Relaxed structures: HfMo2N3

Biaxial strain was applied to HfMo2N3 in the (10-10) plane. Positive strain is tensile. The atoms and the rest of the lattice relaxed, so that the only stress is the imposed one.

HfMo2N3 (P-6m2), -1.5% biaxial strain in the (10-10) plane, relaxed in PBE (VASP):
{"group": "Amm2", "cell": {"a": 16.911, "b": 2.896, "c": 5.147}, "sites": [["Hf", "4c", 0.0866, 0, 0.9998], ["Mo", "4c", 0.2554, 0, 0.0004], ["Mo", "4c", 0.4185, 0, 0.9999], ["N", "2a", 0, 0, 0.3302], ["N", "2b", 0.5, 0, 0.6698], ["N", "4c", 0.1729, 0, 0.6699], ["N", "4c", 0.3372, 0, 0.33]]}

HfMo2N3 (P-6m2), +1.5% biaxial strain in the (10-10) plane, relaxed in PBE (VASP):
{"group": "Amm2", "cell": {"a": 17.426, "b": 2.984, "c": 5.042}, "sites": [["Hf", "4c", 0.4136, 0, 0.9999], ["Mo", "4c", 0.0814, 0, 0.9998], ["Mo", "4c", 0.2447, 0, 0.0003], ["N", "2a", 0, 0, 0.3359], ["N", "2b", 0.5, 0, 0.6641], ["N", "4c", 0.1623, 0, 0.6638], ["N", "4c", 0.3264, 0, 0.3362]]}

HfMo2N3 (P-6m2), +3% biaxial strain in the (10-10) plane, relaxed in PBE (VASP):
{"group": "Amm2", "cell": {"a": 17.683, "b": 3.028, "c": 4.997}, "sites": [["Hf", "4c", 0.0863, 0, 0.0002], ["Mo", "4c", 0.2553, 0, 0.9995], ["Mo", "4c", 0.4186, 0, 0.0004], ["N", "2a", 0, 0, 0.3379], ["N", "2b", 0.5, 0, 0.6621], ["N", "4c", 0.1741, 0, 0.6615], ["N", "4c", 0.338, 0, 0.3384]]}

HfMo2N3 (P-6m2), +3% biaxial strain in the (10-10) plane, other dimensions held, relaxed in PBE (VASP):
{"group": "Amm2", "cell": {"a": 17.683, "b": 3.028, "c": 5.092}, "sites": [["Hf", "4c", 0.0865, 0, 0.0001], ["Mo", "4c", 0.2555, 0, 0.9997], ["Mo", "4c", 0.4186, 0, 0.0002], ["N", "2a", 0, 0, 0.3359], ["N", "2b", 0.5, 0, 0.6641], ["N", "4c", 0.1737, 0, 0.6637], ["N", "4c", 0.3379, 0, 0.3363]]}
